Crystal record: SrFeNC2 (P4/mmm)

SrFeNC2 was derived from SrFeNO2 (P4/mmm; itself made from SrFeO3 by substitution) by replacing O by C.

The geometry is from PBE (GPAW, 850 eV cutoff) under symmetry constraints.

Computing times, on virtual CPUs of a shared server
Method | k-points | One run
PBE (GPAW) | 10×10×11 | 2.1 min on 8 CPUs
One run is the wall time to compute the 5-atom cell from scratch, at fixed geometry with those k-points, plus any analysis of its bands, orbitals and charges, which differs between methods.

The cell's proportions changed by 45% as it relaxed. A machine-learned potential finds that this structure, once disturbed, distorts and gains at least 855 meV per atom. The density of states is a broadened average over interpolated bands, and can be 20% or more from the value at the Fermi level itself. The formation energy's elemental references include diamond-cubic C. The spins were started parallel, and another order may lie lower.

Tetragonal, P4/mmm (No. 123), with a = 3.655 Å, c = 4.737 Å
N 1c (1/2, 1/2, 0)
C 2e (0, 1/2, 1/2)
Fe 1d (1/2, 1/2, 1/2)
Sr 1a (0, 0, 0)

In PBE it is unstable against its elements.

Formation energy (eV/atom): PBE gives 0.952
Spin moment per atom (μB): PBE gives 0.17
Volume per atom (Å³): PBE gives 12.66
Density of states at E_F (states/eV per atom): PBE gives 0.80

It has no band gap in PBE, and the states at the Fermi level are mainly Fe d and N p.